Crystal record: ScPt2In3 (R3m)

ScPt2In3 was modelled from MgPt2In3 (R3m; itself made from PtIn2 by substitution) by replacing Mg by Sc.

Method
PBE: plane-wave DFT (VASP), gave the structure
PET-OMat-S: machine-learned potential, relaxed for itself

Computing times, on virtual CPUs of a shared server
Method | k-points | One run
PBE (VASP) | 10×10×10 | 3.3 min on 2 CPUs
PET-OMat-S | n/a | under 1 s on 1 CPU
One run is the wall time to compute the 6-atom cell from scratch, at fixed geometry with those k-points, plus any analysis of its bands, orbitals and charges, which differs between methods.

The density of states is a broadened average over interpolated bands, and can be 20% or more from the value at the Fermi level itself.

Structure
data_ScPt2In3
_symmetry_space_group_name_H-M 'R3m'
_symmetry_Int_Tables_number 160
_cell_length_a 4.576
_cell_length_b 4.576
_cell_length_c 22.325
_cell_angle_alpha 90
_cell_angle_beta 90
_cell_angle_gamma 120
loop_
_atom_site_label
_atom_site_fract_x
_atom_site_fract_y
_atom_site_fract_z
Sc1 0 0 0.8763
In1 0 0 0.1254
In2 0 0 0.3745
In3 0 0 0.6249
Pt1 0 0 0.9986
Pt2 0 0 0.5004

Properties
Formation energy (eV/atom): PBE gives −0.655, PET-OMat-S gives −0.659
Volume per atom (Å³): PBE gives 22.49, PET-OMat-S gives 22.50
Bulk modulus (GPa): PET-OMat-S gives 89
Density of states at E_F (states/eV per atom): PBE gives 0.53

It has no band gap in PBE. Local-orbital PBEsol in the program CP2K has no result, as it failed a test of convergence.

Stability
At 0 K, PET-OMat-S finds no imaginary vibration in a supercell of 48 atoms.